Trigonal NaCoAsO4 from first principles

The starting structure is that of NaNiAsO4 (R-3), with Ni replaced by Co.

Method
VASP relaxed the atoms and the lattice in PBE+U, with PBE PAW potentials (O, Na_pv, Co, As), a 520 eV cutoff, Gaussian smearing of 0.05 eV, U = 3.32 eV on Co d and 5×5×5 k-points along the computed cell's own vectors. r2SCAN was run once at that geometry, with no U, from the same starting spins. The spins are collinear and spin–orbit coupling is left out, so no moment has an orbital part. An atom's moment is the part within a sphere round it, so the atoms' moments needn't add up to the cell's. In a test, such moments on V to Ni lay typically 0.2 to 0.4 μB from measured ordered moments. In a test, a search of spin orders like the one below ended with antiparallel spins for three in four known antiferromagnets, and with parallel ones for seven in eight ferromagnets.

Computing times, on virtual CPUs of a shared Intel Xeon server
Method | k-points | Work | Runs | Total CPU time
PBE+U (VASP) | 5×5×5 | 1 cell of 14 atoms, relaxed | 5 | 2.3 h
r2SCAN (VASP) | 5×5×5 | 1 cell of 14 atoms, fixed geometry | 1 | 17 min
A total includes any relaxation, mostly from another method's geometry, and further runs for band edges, spin states, other properties or references, whose cells and meshes can differ.

The PBE+U formation energy is against the pure elements, each relaxed by the same method but with no U on Co. It includes the fitted corrections of Wang et al. (2021) that the Materials Project uses: −0.687 eV for each O and −1.638 eV for each Co. In a test on known compounds, such values lay typically 0.05 eV per atom from measured enthalpies, and over 0.18 in one case of ten. It doesn't show whether the crystal is stable against other compounds.

Structure
The crystal is trigonal, R-3 (No. 148, hexagonal axes), with a = 5.075 Å, c = 26.746 Å. These and the sites are of the conventional cell, and the computed one has 14 atoms.

Element | Site | Position | Spin moment in PBE+U (μB) | Spin moment in r2SCAN (μB)
O | 6c | 0, 0, 0.1294 | 0.02 | 0.03
O | 18f | 0.3334, 0.0121, 0.2874 | 0.06 | 0.07
Na | 6c | 0, 0, 0.2130 | 0.00 | 0.00
Co | 6c | 0, 0, 0.3370 | 2.73 | 2.69
As | 6c | 0, 0, 0.0664 | 0.02 | 0.02

Results
Property | Method and value
Net spin moment of the 14-atom cell | PBE+U gives 6.00 μB, r2SCAN gives 6.00 μB
Formation energy | PBE+U gives −1.777 eV/atom
Volume | PBE+U gives 14.20 Å³ per atom

In PBE+U the state given has parallel spins, and a gap at the computed k-points. Its spins started with sizes of 4 μB on Co. The crystal was first relaxed from a start with parallel spins, and two other patterns of signs were then tried at that geometry. The first state is the one given. The nearest other had antiparallel spins that cancel, and lay within 1 meV per atom of Co of it, above or below. So small a difference leaves the true order open. The relaxation kept the symmetry of the atoms and their starting spins. Any distortions of under 0.02 Å were then averaged out.